Relaxed structures: Cu2ZnGeSe4

In Cu2ZnGeSe4, one Ge atom in 4 was replaced by Li, Cr or Co. All runs used one cell of 32 atoms, in which the atoms and the lattice relaxed.

Cu2ZnGeSe4 (I-42m), relaxed in HSEsol:
{"group": "I-42m", "cell": {"a": 5.535, "c": 11.126}, "sites": [["Cu", "4d", 0, 0.5, 0.25], ["Ge", "2b", 0, 0, 0.5], ["Se", "8i", 0.2433, 0.2433, 0.6278], ["Zn", "2a", 0, 0, 0]]}

Li substituting for Ge in Cu2ZnGeSe4 (I-42m), 1 in 4, relaxed in r2SCAN:
{"group": "I-4m2", "cell": {"a": 7.812, "c": 22.758}, "sites": [["Cu", "16j", 0.243, 0.2523, 0.8763], ["Ge", "2a", 0, 0, 0], ["Ge", "2c", 0, 0.5, 0.25], ["Ge", "2d", 0, 0.5, 0.75], ["Li", "2b", 0, 0, 0.5], ["Se", "8i", 0, 0.2448, 0.566], ["Se", "8i", 0, 0.2483, 0.8115], ["Se", "8i", 0, 0.2484, 0.063], ["Se", "8i", 0, 0.2594, 0.317], ["Zn", "4e", 0, 0, 0.2556], ["Zn", "4f", 0, 0.5, 0.5088]]}

Li substituting for Ge in Cu2ZnGeSe4 (I-42m), 1 in 4, relaxed in PBEsol:
{"group": "I-4m2", "cell": {"a": 7.778, "c": 22.49}, "sites": [["Cu", "16j", 0.2435, 0.252, 0.876], ["Ge", "2a", 0, 0, 0], ["Ge", "2c", 0, 0.5, 0.25], ["Ge", "2d", 0, 0.5, 0.75], ["Li", "2b", 0, 0, 0.5], ["Se", "8i", 0, 0.2444, 0.5661], ["Se", "8i", 0, 0.2466, 0.8128], ["Se", "8i", 0, 0.2506, 0.0638], ["Se", "8i", 0, 0.2575, 0.3181], ["Zn", "4e", 0, 0, 0.2554], ["Zn", "4f", 0, 0.5, 0.5083]]}

Li substituting for Ge in Cu2ZnGeSe4 (I-42m), 1 in 4, relaxed in HSE06:
{"group": "I-4m2", "cell": {"a": 7.823, "c": 23.025}, "sites": [["Cu", "16j", 0.242, 0.2524, 0.8764], ["Ge", "2a", 0, 0, 0], ["Ge", "2c", 0, 0.5, 0.25], ["Ge", "2d", 0, 0.5, 0.75], ["Li", "2b", 0, 0, 0.5], ["Se", "8i", 0, 0.2427, 0.5654], ["Se", "8i", 0, 0.2464, 0.0619], ["Se", "8i", 0, 0.2507, 0.8102], ["Se", "8i", 0, 0.2617, 0.3157], ["Zn", "4e", 0, 0, 0.2556], ["Zn", "4f", 0, 0.5, 0.5097]]}

Cr substituting for Ge in Cu2ZnGeSe4 (I-42m), 1 in 4, spin-polarized, relaxed in r2SCAN:
{"group": "I-4m2", "cell": {"a": 7.898, "c": 22.244}, "sites": [["Cr", "2b", 0, 0, 0.5], ["Cu", "16j", 0.248, 0.2516, 0.8757], ["Ge", "2a", 0, 0, 0], ["Ge", "2c", 0, 0.5, 0.25], ["Ge", "2d", 0, 0.5, 0.75], ["Se", "8i", 0, 0.2426, 0.5638], ["Se", "8i", 0, 0.2458, 0.0641], ["Se", "8i", 0, 0.2543, 0.8144], ["Se", "8i", 0, 0.2556, 0.3152], ["Zn", "4e", 0, 0, 0.2509], ["Zn", "4f", 0, 0.5, 0.5027]]}

Cr substituting for Ge in Cu2ZnGeSe4 (I-42m), 1 in 4, spin-polarized, relaxed in PBEsol:
{"group": "I-4m2", "cell": {"a": 7.855, "c": 22.009}, "sites": [["Cr", "2b", 0, 0, 0.5], ["Cu", "16j", 0.2481, 0.2508, 0.6242], ["Ge", "2a", 0, 0, 0], ["Ge", "2c", 0, 0.5, 0.25], ["Ge", "2d", 0, 0.5, 0.75], ["Se", "8i", 0, 0.2399, 0.5634], ["Se", "8i", 0, 0.248, 0.065], ["Se", "8i", 0, 0.2529, 0.3158], ["Se", "8i", 0, 0.2536, 0.8159], ["Zn", "4e", 0, 0, 0.2499], ["Zn", "4f", 0, 0.5, 0.5025]]}

Cr substituting for Ge in Cu2ZnGeSe4 (I-42m), 1 in 4, spin-polarized, relaxed in HSE06:
{"group": "I-4m2", "cell": {"a": 7.925, "c": 22.469}, "sites": [["Cr", "2b", 0, 0, 0.5], ["Cu", "16j", 0.2482, 0.2512, 0.8755], ["Ge", "2a", 0, 0, 0], ["Ge", "2c", 0, 0.5, 0.25], ["Ge", "2d", 0, 0.5, 0.75], ["Se", "8i", 0, 0.241, 0.5631], ["Se", "8i", 0, 0.2431, 0.0632], ["Se", "8i", 0, 0.2572, 0.8134], ["Se", "8i", 0, 0.2581, 0.314], ["Zn", "4e", 0, 0, 0.2508], ["Zn", "4f", 0, 0.5, 0.502]]}

Cr substituting for Ge in Cu2ZnGeSe4 (I-42m), 1 in 4, spin-polarized, relaxed in HSEsol:
{"group": "I-4m2", "cell": {"a": 7.832, "c": 22.136}, "sites": [["Cr", "2b", 0, 0, 0.5], ["Cu", "16j", 0.2483, 0.2511, 0.8755], ["Ge", "2a", 0, 0, 0], ["Ge", "2c", 0, 0.5, 0.25], ["Ge", "2d", 0, 0.5, 0.75], ["Se", "8i", 0, 0.2412, 0.5634], ["Se", "8i", 0, 0.2442, 0.0636], ["Se", "8i", 0, 0.2562, 0.8139], ["Se", "8i", 0, 0.2571, 0.3144], ["Zn", "4e", 0, 0, 0.2507], ["Zn", "4f", 0, 0.5, 0.502]]}

Co substituting for Ge in Cu2ZnGeSe4 (I-42m), 1 in 4, spin-polarized, relaxed in r2SCAN:
{"group": "I-4m2", "cell": {"a": 7.86, "c": 22.35}, "sites": [["Co", "2b", 0, 0, 0.5], ["Cu", "16j", 0.2463, 0.2526, 0.6233], ["Ge", "2a", 0, 0, 0], ["Ge", "2c", 0, 0.5, 0.25], ["Ge", "2d", 0, 0.5, 0.75], ["Se", "8i", 0, 0.2408, 0.5627], ["Se", "8i", 0, 0.2469, 0.0639], ["Se", "8i", 0, 0.2532, 0.8142], ["Se", "8i", 0, 0.2558, 0.3158], ["Zn", "4e", 0, 0, 0.2517], ["Zn", "4f", 0, 0.5, 0.505]]}

Co substituting for Ge in Cu2ZnGeSe4 (I-42m), 1 in 4, spin-polarized, relaxed in PBEsol:
{"group": "I-4m2", "cell": {"a": 7.823, "c": 22.009}, "sites": [["Co", "2b", 0, 0, 0.5], ["Cu", "16j", 0.2451, 0.2509, 0.6231], ["Ge", "2a", 0, 0, 0], ["Ge", "2c", 0, 0.5, 0.25], ["Ge", "2d", 0, 0.5, 0.75], ["Se", "8i", 0, 0.236, 0.5614], ["Se", "8i", 0, 0.2491, 0.0648], ["Se", "8i", 0, 0.2524, 0.3163], ["Se", "8i", 0, 0.2536, 0.8164], ["Zn", "4e", 0, 0, 0.25], ["Zn", "4f", 0, 0.5, 0.5047]]}
